Relaxed structures: RbSc5Te8

A uniaxial stress strained RbSc5Te8 along [100]. Positive strain is tensile. The atoms and the rest of the lattice relaxed, so that the only stress is the imposed one.

RbSc5Te8 (C2/m), relaxed in r2SCAN (VASP):
{"group": "C2/m", "cell": {"a": 21.527, "b": 4.185, "c": 10.345, "beta": 104.53}, "sites": [["Rb", "2a", 0, 0, 0], ["Sc", "2d", 0, 0.5, 0.5], ["Sc", "4i", 0.1559, 0, 0.4757], ["Sc", "4i", 0.2054, 0, 0.8438], ["Te", "4i", 0.0754, 0, 0.6633], ["Te", "4i", 0.0842, 0.5, 0.3155], ["Te", "4i", 0.1649, 0.5, 0.9957], ["Te", "4i", 0.2376, 0.5, 0.6576]]}

RbSc5Te8 (C2/m), relaxed in PBEsol (VASP):
{"group": "C2/m", "cell": {"a": 21.096, "b": 4.108, "c": 10.125, "beta": 103.99}, "sites": [["Rb", "2a", 0, 0, 0], ["Sc", "2d", 0, 0.5, 0.5], ["Sc", "4i", 0.1561, 0, 0.4813], ["Sc", "4i", 0.205, 0, 0.8462], ["Te", "4i", 0.0739, 0, 0.6704], ["Te", "4i", 0.0858, 0.5, 0.3146], ["Te", "4i", 0.1631, 0.5, 0.0011], ["Te", "4i", 0.2388, 0.5, 0.6609]]}

RbSc5Te8 (C2/m), -2% uniaxial strain along [100], relaxed in r2SCAN (VASP):
{"group": "C2/m", "cell": {"a": 21.095, "b": 4.2, "c": 10.405, "beta": 104.22}, "sites": [["Rb", "2a", 0, 0, 0], ["Sc", "2d", 0, 0.5, 0.5], ["Sc", "4i", 0.1564, 0, 0.4785], ["Sc", "4i", 0.2053, 0, 0.8442], ["Te", "4i", 0.0743, 0, 0.6643], ["Te", "4i", 0.0857, 0.5, 0.3177], ["Te", "4i", 0.1633, 0.5, 0.9944], ["Te", "4i", 0.2383, 0.5, 0.6602]]}

RbSc5Te8 (C2/m), -2% uniaxial strain along [100], relaxed in PBEsol (VASP):
{"group": "C2/m", "cell": {"a": 20.674, "b": 4.123, "c": 10.193, "beta": 103.69}, "sites": [["Rb", "2a", 0, 0, 0], ["Sc", "2d", 0, 0.5, 0.5], ["Sc", "4i", 0.157, 0, 0.4847], ["Sc", "4i", 0.2048, 0, 0.8467], ["Te", "4i", 0.0725, 0, 0.6713], ["Te", "4i", 0.0877, 0.5, 0.3175], ["Te", "4i", 0.1614, 0.5, 0.9996], ["Te", "4i", 0.2397, 0.5, 0.6642]]}

RbSc5Te8 (C2/m), -1% uniaxial strain along [100], relaxed in r2SCAN (VASP):
{"group": "C2/m", "cell": {"a": 21.311, "b": 4.193, "c": 10.374, "beta": 104.37}, "sites": [["Rb", "2a", 0, 0, 0], ["Sc", "2d", 0, 0.5, 0.5], ["Sc", "4i", 0.1561, 0, 0.477], ["Sc", "4i", 0.2054, 0, 0.844], ["Te", "4i", 0.0748, 0, 0.6638], ["Te", "4i", 0.085, 0.5, 0.3165], ["Te", "4i", 0.1641, 0.5, 0.995], ["Te", "4i", 0.2379, 0.5, 0.6589]]}

RbSc5Te8 (C2/m), -1% uniaxial strain along [100], relaxed in PBEsol (VASP):
{"group": "C2/m", "cell": {"a": 20.885, "b": 4.115, "c": 10.157, "beta": 103.83}, "sites": [["Rb", "2a", 0, 0, 0], ["Sc", "2d", 0, 0.5, 0.5], ["Sc", "4i", 0.1565, 0, 0.483], ["Sc", "4i", 0.2049, 0, 0.8465], ["Te", "4i", 0.0732, 0, 0.6709], ["Te", "4i", 0.0867, 0.5, 0.316], ["Te", "4i", 0.1622, 0.5, 0.0004], ["Te", "4i", 0.2393, 0.5, 0.6625]]}

RbSc5Te8 (C2/m), +1% uniaxial strain along [100], relaxed in r2SCAN (VASP):
{"group": "C2/m", "cell": {"a": 21.741, "b": 4.179, "c": 10.318, "beta": 104.69}, "sites": [["Rb", "2a", 0, 0, 0], ["Sc", "2d", 0, 0.5, 0.5], ["Sc", "4i", 0.1556, 0, 0.4745], ["Sc", "4i", 0.2055, 0, 0.8436], ["Te", "4i", 0.0759, 0, 0.6627], ["Te", "4i", 0.0835, 0.5, 0.3146], ["Te", "4i", 0.1658, 0.5, 0.9964], ["Te", "4i", 0.2373, 0.5, 0.6565]]}

RbSc5Te8 (C2/m), +1% uniaxial strain along [100], relaxed in PBEsol (VASP):
{"group": "C2/m", "cell": {"a": 21.307, "b": 4.101, "c": 10.094, "beta": 104.15}, "sites": [["Rb", "2a", 0, 0, 0], ["Sc", "2d", 0, 0.5, 0.5], ["Sc", "4i", 0.1557, 0, 0.4796], ["Sc", "4i", 0.2051, 0, 0.8459], ["Te", "4i", 0.0745, 0, 0.6699], ["Te", "4i", 0.0848, 0.5, 0.3132], ["Te", "4i", 0.164, 0.5, 0.0018], ["Te", "4i", 0.2384, 0.5, 0.6594]]}

RbSc5Te8 (C2/m), +2% uniaxial strain along [100], relaxed in r2SCAN (VASP):
{"group": "C2/m", "cell": {"a": 21.956, "b": 4.173, "c": 10.291, "beta": 104.86}, "sites": [["Rb", "2a", 0, 0, 0], ["Sc", "2d", 0, 0.5, 0.5], ["Sc", "4i", 0.1554, 0, 0.4732], ["Sc", "4i", 0.2055, 0, 0.8434], ["Te", "4i", 0.0764, 0, 0.6621], ["Te", "4i", 0.0829, 0.5, 0.3137], ["Te", "4i", 0.1666, 0.5, 0.9971], ["Te", "4i", 0.237, 0.5, 0.6553]]}

RbSc5Te8 (C2/m), +2% uniaxial strain along [100], relaxed in PBEsol (VASP):
{"group": "C2/m", "cell": {"a": 21.518, "b": 4.095, "c": 10.063, "beta": 104.31}, "sites": [["Rb", "2a", 0, 0, 0], ["Sc", "2d", 0, 0.5, 0.5], ["Sc", "4i", 0.1554, 0, 0.478], ["Sc", "4i", 0.2051, 0, 0.8456], ["Te", "4i", 0.0751, 0, 0.6693], ["Te", "4i", 0.084, 0.5, 0.3121], ["Te", "4i", 0.1648, 0.5, 0.0025], ["Te", "4i", 0.238, 0.5, 0.6579]]}

RbSc5Te8 (C2/m), +2% uniaxial strain along [100], other dimensions held, relaxed in r2SCAN (VASP):
{"group": "C2/m", "cell": {"a": 21.956, "b": 4.186, "c": 10.359, "beta": 104.8}, "sites": [["Rb", "2a", 0, 0, 0], ["Sc", "2d", 0, 0.5, 0.5], ["Sc", "4i", 0.1556, 0, 0.4738], ["Sc", "4i", 0.2056, 0, 0.8429], ["Te", "4i", 0.0764, 0, 0.6613], ["Te", "4i", 0.0833, 0.5, 0.3154], ["Te", "4i", 0.1668, 0.5, 0.9959], ["Te", "4i", 0.2371, 0.5, 0.6554]]}

RbSc5Te8 (C2/m), +2% uniaxial strain along [100], other dimensions held, relaxed in PBEsol (VASP):
{"group": "C2/m", "cell": {"a": 21.518, "b": 4.108, "c": 10.137, "beta": 104.26}, "sites": [["Rb", "2a", 0, 0, 0], ["Sc", "2d", 0, 0.5, 0.5], ["Sc", "4i", 0.1557, 0, 0.4786], ["Sc", "4i", 0.2052, 0, 0.8451], ["Te", "4i", 0.0751, 0, 0.6683], ["Te", "4i", 0.0844, 0.5, 0.314], ["Te", "4i", 0.165, 0.5, 0.001], ["Te", "4i", 0.2381, 0.5, 0.658]]}
